Computed properties of Fe2IrNi2 (R-3m)

This crystal was modelled from Fe2CoNi2 (R-3m; itself made from Ni by substitution) by replacing Co by Ir.

The geometry is from PBEsol (420 eV cutoff) under symmetry constraints. Values from the machine-learned potential MACE-MPA-0 follow a separate relaxation.

Computing times, on virtual CPUs of a shared Intel Xeon (Granite Rapids) server
Method | k-points | One run
PBEsol | 18×18×18 | 1.7 min on 8 CPUs
MACE-MPA-0 | n/a | under 1 s on 1 CPU
One run is the wall time to compute the 5-atom cell from scratch, at fixed geometry with those k-points, plus any analysis of its bands, orbitals and charges, which differs between methods.

A machine-learned potential finds that this structure, once disturbed, distorts and gains at least 7 meV per atom. The density of states is a broadened average over interpolated bands, and can be 20% or more from the value at the Fermi level itself. Bulk Fe2IrNi2 was computed with parallel spins. At its relaxed geometry under PBEsol, the lower of two antiparallel starts ends about 35 meV per magnetic atom lower, so the moment, gap and stability given are not the ground state's.

The crystal is trigonal (R-3m). Its primitive cell in extended XYZ format, in Å:
5
Lattice="-2.5693 0 0 1.2847 -2.2251 0 1.2847 0.7417 10.183" pbc="T T T"
Fe -1.285 -0.742 2.144
Fe 1.285 -0.742 8.039
Ir 0 0 0
Ni 0 -1.483 4.094
Ni 0 0 6.089

Property | PBEsol | MACE-MPA-0
Formation energy (eV/atom) | 0.053 | 0.058
Spin moment per atom (μB) | 1.17 | n/a
Volume per atom (Å³) | 11.64 | 12.47
Bulk modulus (GPa) | n/a | 183
Density of states at E_F (states/eV per atom) | 1.14 | n/a

It has no band gap in PBEsol, and the states at the Fermi level are mainly Fe d and Ni d.

At 0 K, MACE-MPA-0 finds no imaginary vibration in a supercell of 80 atoms. In PBEsol it is unstable against its elements.